Relaxed structures: MgCNi3

In MgCNi3, every Ni atom was replaced by Co or Ag. Each began in the structure of MgCNi3, and the atoms and the lattice relaxed within its symmetry.

MgCAg3 (Pm-3m), relaxed in PBE (VASP):
{"group": "Pm-3m", "cell": {"a": 4.351}, "sites": [["Ag", "3c", 0, 0.5, 0.5], ["C", "1b", 0.5, 0.5, 0.5], ["Mg", "1a", 0, 0, 0]]}

MgCAg3 (Pm-3m), held on the lattice of MgCNi3, relaxed in PBE (VASP):
{"group": "Pm-3m", "cell": {"a": 3.82}, "sites": [["Ag", "3c", 0, 0.5, 0.5], ["C", "1b", 0.5, 0.5, 0.5], ["Mg", "1a", 0, 0, 0]]}
